Relaxed structures: Co3Ni3In2

One point defect at a time was put into Co3Ni3In2: In-on-Ni antisite (site 1 of 2); In vacancy (site 1 of 2). The perfect cell has 32 atoms. Its lattice was held, and the atoms relaxed.

Co3Ni3In2 (Amm2), spin-polarized, relaxed in r2SCAN:
{"group": "Amm2", "cell": {"a": 4.202, "b": 5.318, "c": 9.318}, "sites": [["Co", "2b", 0.5, 0, 0.1482], ["Co", "4d", 0, 0.222, 0.0802], ["In", "2a", 0, 0, 0.3379], ["In", "2b", 0.5, 0, 0.67], ["Ni", "2a", 0, 0, 0.8432], ["Ni", "4e", 0.5, 0.2391, 0.9201]]}

Co3Ni3In2 (Amm2), spin-polarized, relaxed in PBEsol:
{"group": "Amm2", "cell": {"a": 4.174, "b": 5.231, "c": 9.212}, "sites": [["Co", "2b", 0.5, 0, 0.1526], ["Co", "4d", 0, 0.2292, 0.0784], ["In", "2a", 0, 0, 0.3347], ["In", "2b", 0.5, 0, 0.6691], ["Ni", "2a", 0, 0, 0.8433], ["Ni", "4e", 0.5, 0.2386, 0.9218]]}

A neutral In-on-Ni antisite (site 1 of 2) in Co3Ni3In2 (Amm2), 32-atom cell, spin-polarized, relaxed in r2SCAN:
32
Lattice="-4.202 5.3184 0 4.202 5.3184 0 0 0 -9.3182" pbc="T T T"
Ni -2.101 4.029 -8.62
Ni -2.101 6.604 -8.58
Ni 2.101 4.066 -8.513
Ni 2.101 6.625 -8.514
Ni -0.012 0.025 -7.87
Ni 0.012 5.343 -7.87
In -0.004 2.678 -7.827
In 0.004 7.996 -7.827
In -2.101 5.238 -6.365
In 2.101 5.267 -6.231
Co -2.101 7.939 -6.179
Co 2.101 7.955 -6.08
Co -0.054 1.406 -5.475
Co 0.054 6.724 -5.475
Co -0.014 3.774 -5.384
Co 0.014 9.092 -5.384
Ni 2.101 3.908 -3.982
Ni 2.101 6.775 -3.956
Ni -2.101 4.005 -3.916
In -2.101 6.696 -3.903
Ni -0.031 2.64 -3.138
In 0.165 5.251 -3.107
In 4.037 5.251 -3.107
Ni 0.031 7.958 -3.138
In -2.101 2.678 -1.586
In 2.101 2.781 -1.451
Co -2.101 5.357 -1.386
Co 2.101 5.382 -1.241
Co 0.008 1.218 -0.766
Co -0.008 6.536 -0.766
Co -0.041 4.177 -0.727
Co 0.041 9.496 -0.727

A neutral In-on-Ni antisite (site 1 of 2) in Co3Ni3In2 (Amm2), 32-atom cell, spin-polarized, relaxed in PBEsol:
32
Lattice="-4.1745 5.2313 0 4.1745 5.2313 0 0 0 -9.2118" pbc="T T T"
Ni -2.087 3.994 -8.544
Ni -2.087 6.492 -8.498
Ni 2.087 6.519 -8.451
Ni 2.087 4.002 -8.442
Ni -0.013 0.016 -7.783
Ni 0.013 5.247 -7.783
In -0.013 2.627 -7.698
In 0.013 7.858 -7.698
In -2.087 5.156 -6.282
In 2.087 5.198 -6.164
Co -2.087 7.839 -6.139
Co 2.087 7.821 -6.012
Co -0.049 1.35 -5.376
Co 0.049 6.582 -5.376
Co -0.009 3.76 -5.321
Co 0.009 8.992 -5.321
Ni -2.087 3.908 -3.886
Ni 2.087 3.883 -3.929
In -2.087 6.61 -3.897
Ni 2.087 6.637 -3.907
Ni -0.038 2.599 -3.116
Ni 0.038 7.831 -3.116
In 0.128 5.168 -3.033
In 4.046 5.168 -3.033
In -2.087 2.643 -1.555
In 2.087 2.717 -1.443
Co -2.087 5.275 -1.443
Co 2.087 5.295 -1.294
Co 0.006 1.222 -0.726
Co -0.027 4.039 -0.699
Co -0.006 6.453 -0.726
Co 0.027 9.27 -0.699

A neutral In vacancy (site 1 of 2) in Co3Ni3In2 (Amm2), 32-atom cell, spin-polarized, relaxed in r2SCAN:
{"group": "Cmm2", "cell": {"a": 8.404, "b": 10.637, "c": 9.318}, "sites": [["Co", "2a", 0, 0, 0.1568], ["Co", "2b", 0, 0.5, 0.1322], ["Co", "4e", 0, 0.2595, 0.6503], ["Co", "8f", 0.2422, 0.3665, 0.5849], ["Co", "8f", 0.2491, 0.3884, 0.0768], ["In", "2a", 0, 0, 0.6704], ["In", "4c", 0.25, 0.25, 0.8385], ["In", "4d", 0.2477, 0.5, 0.3367], ["In", "4e", 0, 0.2504, 0.1721], ["Ni", "4c", 0.25, 0.25, 0.3489], ["Ni", "4d", 0.2446, 0.5, 0.834], ["Ni", "4e", 0, 0.1161, 0.9221], ["Ni", "4e", 0, 0.1306, 0.4259], ["Ni", "4e", 0, 0.3714, 0.4301], ["Ni", "4e", 0, 0.3844, 0.9039]]}

A neutral In vacancy (site 1 of 2) in Co3Ni3In2 (Amm2), 32-atom cell, spin-polarized, relaxed in PBEsol:
{"group": "Cmm2", "cell": {"a": 8.349, "b": 10.463, "c": 9.212}, "sites": [["Co", "2a", 0, 0, 0.1485], ["Co", "2b", 0, 0.5, 0.1491], ["Co", "4e", 0, 0.2667, 0.6518], ["Co", "8f", 0.2336, 0.3757, 0.586], ["Co", "8f", 0.2479, 0.3868, 0.0746], ["In", "2a", 0, 0, 0.6686], ["In", "4c", 0.25, 0.25, 0.8339], ["In", "4d", 0.2439, 0, 0.3337], ["In", "4e", 0, 0.2501, 0.1711], ["Ni", "4c", 0.25, 0.25, 0.354], ["Ni", "4d", 0.2415, 0.5, 0.831], ["Ni", "4e", 0, 0.1183, 0.9199], ["Ni", "4e", 0, 0.1361, 0.4314], ["Ni", "4e", 0, 0.3774, 0.4245], ["Ni", "4e", 0, 0.3846, 0.91]]}
